Relaxed structures: SrCa3Zn8

One point defect at a time was put into SrCa3Zn8: Zn vacancy (site 2 of 4); Zn vacancy (site 4 of 4); H interstitial. The perfect cell has 36 atoms. Its lattice was held, and the atoms relaxed.

SrCa3Zn8 (P3m1), relaxed in r2SCAN:
{"group": "P3m1", "cell": {"a": 5.639, "c": 8.782}, "sites": [["Ca", "1b", "1/3", "2/3", 0.6108], ["Ca", "1c", "2/3", "1/3", 0.1186], ["Ca", "1c", "2/3", "1/3", 0.5039], ["Sr", "1b", "1/3", "2/3", 0.0029], ["Zn", "1a", 0, 0, 0.0588], ["Zn", "1a", 0, 0, 0.5623], ["Zn", "3d", 0.1607, 0.3213, 0.3133], ["Zn", "3d", 0.3273, 0.1636, 0.8064]]}

SrCa3Zn8 (P3m1), relaxed in PBEsol:
{"group": "P3m1", "cell": {"a": 5.579, "c": 8.723}, "sites": [["Ca", "1a", 0, 0, 0.612], ["Ca", "1b", "1/3", "2/3", 0.1188], ["Ca", "1b", "1/3", "2/3", 0.5033], ["Sr", "1a", 0, 0, 0.0023], ["Zn", "1c", "2/3", "1/3", 0.0592], ["Zn", "1c", "2/3", "1/3", 0.5619], ["Zn", "3d", 0.3421, 0.171, 0.3131], ["Zn", "3d", 0.502, 0.004, 0.8065]]}

A neutral Zn vacancy (site 2 of 4) in SrCa3Zn8 (P3m1), 36-atom cell, relaxed in r2SCAN:
{"group": "R3", "cell": {"a": 9.767, "c": 26.347}, "sites": [["Ca", "9b", 0.0007, 0.3319, 0.129], ["Ca", "9b", 0.0009, 0.6557, 0.6266], ["Ca", "9b", 0.0011, 0.6669, 0.1662], ["Sr", "9b", 0.0153, 0.3476, 0.3318], ["Zn", "3a", 0, 0, 0.1459], ["Zn", "3a", 0, 0, 0.3144], ["Zn", "3a", 0, 0, 0.4749], ["Zn", "3a", 0, 0, 0.817], ["Zn", "3a", 0, 0, 0.9803], ["Zn", "9b", 0.0002, 0.8392, 0.7351], ["Zn", "9b", 0.0004, 0.1567, 0.5597], ["Zn", "9b", 0.002, 0.1627, 0.2291], ["Zn", "9b", 0.0035, 0.8371, 0.064], ["Zn", "9b", 0.1654, 0.0024, 0.8965], ["Zn", "9b", 0.168, 0.6704, 0.0632]]}

A neutral Zn vacancy (site 2 of 4) in SrCa3Zn8 (P3m1), 36-atom cell, relaxed in PBEsol:
{"group": "R3", "cell": {"a": 9.663, "c": 26.169}, "sites": [["Ca", "9b", 0.0007, 0.6669, 0.833], ["Ca", "9b", 0.0008, 0.6569, 0.2932], ["Ca", "9b", 0.0009, 0.3321, 0.7954], ["Sr", "9b", 0.0141, 0.3465, 0.9988], ["Zn", "3a", 0, 0, 0.1421], ["Zn", "3a", 0, 0, 0.4833], ["Zn", "3a", 0, 0, 0.6469], ["Zn", "3a", 0, 0, 0.8128], ["Zn", "3a", 0, 0, 0.9808], ["Zn", "9b", 0.0002, 0.8376, 0.4014], ["Zn", "9b", 0.0002, 0.1585, 0.2267], ["Zn", "9b", 0.0019, 0.1642, 0.8959], ["Zn", "9b", 0.0031, 0.8362, 0.7306], ["Zn", "9b", 0.1664, 0.0021, 0.5632], ["Zn", "9b", 0.1675, 0.6701, 0.7299]]}

A neutral Zn vacancy (site 4 of 4) in SrCa3Zn8 (P3m1), 36-atom cell, relaxed in r2SCAN:
35
Lattice="0 9.7673 0 8.4587 -4.8837 0 -5.6392 0 -8.7823" pbc="T T T"
Sr -0.01 -0.023 -8.767
Zn 1.388 -2.462 -7.099
Zn -2.855 0.029 -7.066
Zn 2.807 0.044 -7.076
Zn -4.269 2.446 -7.132
Zn -1.463 2.411 -7.055
Zn 1.438 2.44 -7.09
Zn 0.003 4.919 -7.105
Zn -4.271 7.363 -7.092
Zn -1.422 7.335 -7.04
Ca -2.827 4.864 -5.353
Ca 2.838 4.9 -5.411
Ca -0.033 0.017 -5.267
Zn -2.89 1.669 -4.96
Zn -0.017 6.502 -4.954
Zn 2.838 1.643 -4.945
Ca 0.02 3.285 -4.452
Ca 2.812 -1.633 -4.426
Ca 5.621 3.243 -4.394
Zn 1.654 0.84 -2.759
Zn 2.797 3.282 -2.764
Zn 1.354 5.637 -2.767
Zn 5.725 -1.816 -2.738
Zn 4.249 0.898 -2.743
Zn -1.44 5.711 -2.741
Zn 4.423 5.712 -2.738
Zn 0.103 7.915 -2.75
Ca 0.008 3.303 -1.068
Ca 2.808 -1.611 -1.029
Ca 5.602 3.209 -1.007
Zn 5.557 -3.216 -0.476
Zn 2.803 1.645 -0.502
Zn -0.009 6.51 -0.513
Sr -0.069 0.043 -0.175
Sr 2.823 4.902 -0.016

A neutral Zn vacancy (site 4 of 4) in SrCa3Zn8 (P3m1), 36-atom cell, relaxed in PBEsol:
35
Lattice="0 9.6635 0 8.3688 -4.8317 0 -5.5792 0 -8.7229" pbc="T T T"
Sr -0.008 -0.017 -8.713
Zn -4.222 2.423 -7.085
Zn -0.001 4.853 -7.052
Zn 1.376 -2.429 -7.05
Zn -2.818 0.024 -7.021
Zn 2.777 0.029 -7.033
Zn -1.431 2.396 -7.013
Zn 1.412 2.416 -7.041
Zn -4.215 7.28 -7.041
Zn -1.415 7.262 -6.993
Ca 2.804 4.842 -5.374
Ca -0.027 0.013 -5.264
Ca -2.793 4.821 -5.328
Zn -2.852 1.649 -4.917
Zn 2.804 1.622 -4.905
Zn -0.014 6.433 -4.913
Ca 2.787 -1.618 -4.396
Ca 0.016 3.241 -4.409
Ca 5.566 3.216 -4.358
Zn 5.641 -1.755 -2.721
Zn 1.593 0.795 -2.74
Zn 4.206 0.862 -2.724
Zn 2.773 3.233 -2.739
Zn 1.361 5.589 -2.744
Zn -1.411 5.651 -2.724
Zn 4.333 5.652 -2.72
Zn 0.109 7.886 -2.732
Ca 0.003 3.258 -1.063
Ca 2.784 -1.598 -1.021
Ca 5.549 3.184 -1.01
Zn 5.504 -3.185 -0.482
Zn 2.776 1.625 -0.509
Zn -0.007 6.442 -0.516
Sr -0.058 0.037 -0.139
Sr 2.79 4.845 -0.013

A neutral H interstitial in SrCa3Zn8 (P3m1), 36-atom cell, relaxed in r2SCAN:
37
Lattice="0 9.7673 0 8.4587 -4.8837 0 -5.6392 0 -8.7823" pbc="T T T"
Sr -2.854 4.866 -8.749
Zn 1.406 -2.441 -7.104
Zn -2.773 -0.03 -7.094
Zn 2.709 0.172 -7.102
Zn -4.135 2.259 -7.099
Zn -1.378 2.387 -7.083
Zn 1.411 2.493 -7.091
Zn 0.019 4.949 -7.086
Zn -1.346 7.313 -7.094
Zn -4.253 7.382 -7.082
H -4.268 4.048 -6.806
Ca 0.026 0.002 -5.365
Ca 2.837 4.907 -5.366
Ca -2.778 4.909 -5.345
Zn -2.774 1.608 -4.927
Zn 2.831 1.686 -4.93
Zn 0.027 6.521 -4.939
Ca 2.865 -1.601 -4.497
Ca 0.014 3.27 -4.432
Ca -2.802 8.143 -4.423
Zn 5.647 -1.687 -2.772
Zn -1.453 0.841 -2.758
Zn 1.481 0.849 -2.764
Zn 4.187 0.858 -2.765
Zn -1.328 5.749 -2.757
Zn 0.03 8.089 -2.76
Zn 2.824 3.228 -2.743
Zn 1.397 5.731 -2.749
Zn 4.274 5.725 -2.735
Ca 2.837 -1.634 -1.073
Ca -0.011 3.249 -1.077
Ca 5.64 3.275 -1.048
Zn 5.63 -3.26 -0.532
Zn 2.844 1.633 -0.536
Zn 0.023 6.534 -0.532
Sr 0.016 0.021 -0.042
Sr 5.665 0.001 -0.048

A neutral H interstitial in SrCa3Zn8 (P3m1), 36-atom cell, relaxed in PBEsol:
37
Lattice="0 9.6635 0 8.3688 -4.8317 0 -5.5792 0 -8.7229" pbc="T T T"
Sr -2.828 4.812 -8.686
Zn 1.402 -2.41 -7.058
Zn 2.67 0.157 -7.059
Zn -4.11 2.233 -7.058
Zn -2.745 -0.031 -7.048
Zn -1.361 2.375 -7.036
Zn 1.395 2.468 -7.044
Zn 0.017 4.882 -7.04
Zn -1.344 7.241 -7.047
Zn -4.196 7.3 -7.036
H -4.218 4.007 -6.74
Ca 0.023 0.001 -5.339
Ca -2.736 4.864 -5.312
Ca 2.805 4.853 -5.339
Zn -2.746 1.593 -4.891
Zn 2.802 1.665 -4.894
Zn 0.03 6.454 -4.904
Ca 2.843 -1.579 -4.468
Ca 0.017 3.232 -4.397
Ca -2.775 8.06 -4.389
Zn 5.589 -1.652 -2.75
Zn -1.423 0.825 -2.738
Zn 1.453 0.83 -2.745
Zn 4.159 0.842 -2.744
Zn 2.794 3.205 -2.723
Zn -1.327 5.682 -2.734
Zn 1.392 5.665 -2.731
Zn 4.218 5.66 -2.716
Zn 0.032 8.019 -2.742
Ca 2.807 -1.618 -1.069
Ca -0.012 3.214 -1.072
Ca 5.579 3.241 -1.044
Zn 5.571 -3.225 -0.529
Zn 2.813 1.613 -0.536
Zn 0.021 6.465 -0.532
Sr 0.016 0.017 -0.037
Sr 5.601 0.003 -0.042
